Relaxed structures: FeRhCo2N

In FeRhCo2N, one N atom in 6 was replaced by C, O or P. All runs used one cell of 30 atoms, in which the atoms and the lattice relaxed.

FeRhCo2N (P2/m), spin-polarized, relaxed in r2SCAN:
{"group": "P2/m", "cell": {"a": 3.744, "b": 3.741, "c": 3.879, "beta": 90.01}, "sites": [["Co", "1f", 0, 0.5, 0.5], ["Co", "1g", 0.5, 0, 0.5], ["Fe", "1a", 0, 0, 0], ["N", "1c", 0, 0, 0.5], ["Rh", "1e", 0.5, 0.5, 0]]}

FeRhCo2N (P2/m), spin-polarized, relaxed in PBEsol:
{"group": "P2/m", "cell": {"a": 3.713, "b": 3.713, "c": 3.807, "beta": 90.01}, "sites": [["Co", "1f", 0, 0.5, 0.5], ["Co", "1g", 0.5, 0, 0.5], ["Fe", "1a", 0, 0, 0], ["N", "1c", 0, 0, 0.5], ["Rh", "1e", 0.5, 0.5, 0]]}

C substituting for N in FeRhCo2N (P2/m), 1 in 6, spin-polarized, relaxed in r2SCAN:
{"group": "C2/m", "cell": {"a": 10.791, "b": 7.49, "c": 8.624, "beta": 110.3}, "sites": [["C", "2b", 0, 0.5, 0], ["Co", "2c", 0, 0, 0.5], ["Co", "2d", 0, 0.5, 0.5], ["Co", "4g", 0, 0.2511, 0], ["Co", "4i", 0.1663, 0, 0.1671], ["Co", "4i", 0.1667, 0.5, 0.1661], ["Co", "8j", 0.1666, 0.25, 0.6667], ["Fe", "4i", 0.083, 0, 0.8337], ["Fe", "4i", 0.0842, 0.5, 0.8323], ["Fe", "4i", 0.2489, 0, 0.5011], ["N", "2a", 0, 0, 0], ["N", "4i", 0.1648, 0, 0.6661], ["N", "4i", 0.1683, 0.5, 0.6635], ["Rh", "4e", 0.25, 0.25, 0], ["Rh", "8j", 0.0831, 0.2509, 0.3329]]}

C substituting for N in FeRhCo2N (P2/m), 1 in 6, spin-polarized, relaxed in PBEsol:
{"group": "C2/m", "cell": {"a": 10.644, "b": 7.427, "c": 8.481, "beta": 109.77}, "sites": [["C", "2b", 0, 0.5, 0], ["Co", "2c", 0, 0, 0.5], ["Co", "2d", 0, 0.5, 0.5], ["Co", "4g", 0, 0.2508, 0], ["Co", "4i", 0.166, 0.5, 0.1664], ["Co", "4i", 0.1666, 0, 0.1663], ["Co", "8j", 0.167, 0.2499, 0.6669], ["Fe", "4i", 0.0836, 0.5, 0.8315], ["Fe", "4i", 0.0837, 0, 0.8344], ["Fe", "4i", 0.2497, 0.5, 0.498], ["N", "2a", 0, 0, 0], ["N", "4i", 0.1646, 0, 0.6671], ["N", "4i", 0.1684, 0.5, 0.6637], ["Rh", "4e", 0.25, 0.25, 0], ["Rh", "8j", 0.0831, 0.2499, 0.333]]}

O substituting for N in FeRhCo2N (P2/m), 1 in 6, spin-polarized, relaxed in r2SCAN:
{"group": "C2/m", "cell": {"a": 10.8, "b": 7.49, "c": 8.632, "beta": 110.34}, "sites": [["Co", "2c", 0, 0, 0.5], ["Co", "2d", 0, 0.5, 0.5], ["Co", "4g", 0, 0.2456, 0], ["Co", "4i", 0.1669, 0, 0.1668], ["Co", "4i", 0.1698, 0.5, 0.1712], ["Co", "8j", 0.1668, 0.2504, 0.6674], ["Fe", "4i", 0.0828, 0, 0.8343], ["Fe", "4i", 0.0853, 0.5, 0.8292], ["Fe", "4i", 0.2492, 0, 0.5025], ["N", "2a", 0, 0, 0], ["N", "4i", 0.1634, 0, 0.6693], ["N", "4i", 0.1697, 0.5, 0.6611], ["O", "2b", 0, 0.5, 0], ["Rh", "4e", 0.25, 0.25, 0], ["Rh", "8j", 0.0831, 0.2513, 0.3328]]}

O substituting for N in FeRhCo2N (P2/m), 1 in 6, spin-polarized, relaxed in PBEsol:
{"group": "C2/m", "cell": {"a": 10.648, "b": 7.44, "c": 8.476, "beta": 109.63}, "sites": [["Co", "2c", 0, 0, 0.5], ["Co", "2d", 0, 0.5, 0.5], ["Co", "4g", 0, 0.2446, 0], ["Co", "4i", 0.1669, 0, 0.1674], ["Co", "4i", 0.1708, 0.5, 0.171], ["Co", "8j", 0.1663, 0.2502, 0.6659], ["Fe", "4i", 0.0831, 0, 0.8329], ["Fe", "4i", 0.0851, 0.5, 0.8302], ["Fe", "4i", 0.2495, 0, 0.4995], ["N", "2a", 0, 0, 0], ["N", "4i", 0.1661, 0, 0.6669], ["N", "4i", 0.1666, 0.5, 0.6665], ["O", "2b", 0, 0.5, 0], ["Rh", "4e", 0.25, 0.25, 0], ["Rh", "8j", 0.083, 0.2513, 0.3322]]}

P substituting for N in FeRhCo2N (P2/m), 1 in 6, spin-polarized, relaxed in r2SCAN:
30
Lattice="3.7081 3.8125 -4.0007 3.766 -3.7334 -3.8663 -3.8026 0.1645 -7.9305" pbc="T T T"
P 3.852 0.75 -13.328
Rh 2.064 1.956 -12.054
Fe -0.006 0.421 -11.909
Fe -0.054 3.809 -11.909
Rh 1.716 -1.75 -11.781
Fe 3.684 -0.319 -11.499
Co -0.35 -1.379 -10.346
N -0.097 0.407 -9.936
Co 3.672 1.939 -9.898
Co -0.035 2.254 -9.915
Co 5.568 0.068 -9.78
Co 1.773 0.185 -9.847
N 3.659 0.075 -9.637
Rh 1.63 -1.93 -7.98
Fe -0.028 0.269 -7.979
Rh 1.931 1.965 -7.902
Fe 3.695 0.001 -7.792
Co -1.776 -0.08 -6.145
Co 5.627 0.067 -6.11
N 0.056 0.011 -5.995
Co 1.874 0.042 -5.991
N 3.725 0.07 -5.858
Co 3.737 1.974 -5.919
Co 3.713 -1.813 -5.829
Co -0.065 1.88 -5.803
Rh 1.725 -1.836 -4.007
Fe -0.049 0.057 -3.989
Rh 1.83 1.905 -3.971
N -0.05 0.044 -2.067
Co 1.806 0.159 -1.938

P substituting for N in FeRhCo2N (P2/m), 1 in 6, spin-polarized, relaxed in PBEsol:
30
Lattice="3.7381 3.743 -3.8832 3.7914 -3.7443 -3.8326 -3.7077 0.0784 -7.6604" pbc="T T T"
P 4.162 0.524 -13.007
Rh 2.038 1.87 -11.675
Fe 0.102 0.227 -11.559
Rh 1.765 -1.906 -11.411
Fe 3.485 -0.344 -11.263
Co -0.259 -1.495 -9.905
Co 3.815 1.794 -9.651
Co 5.632 -0.028 -9.574
N -0.014 0.269 -9.608
Co 0.058 2.083 -9.642
N 3.729 -0.072 -9.503
Co 1.84 0.17 -9.548
Rh 1.799 -1.984 -7.803
Fe 3.733 -0.012 -7.657
Fe 0.098 0.136 -7.711
Rh 1.89 1.986 -7.718
Co -1.621 -0.228 -6.024
Co 5.702 -0.034 -5.869
Co 3.757 -1.853 -5.776
N 0.157 -0.071 -5.772
Co 1.973 0.039 -5.832
N 3.841 0.014 -5.764
Co 3.773 1.893 -5.83
Co 0.114 1.785 -5.666
Rh 1.834 -1.867 -3.936
Fe 3.695 3.626 -3.879
Fe 0.039 -0.012 -3.839
Rh 1.877 1.874 -3.841
N -0.038 0.025 -1.915
Co 1.815 0.157 -1.868
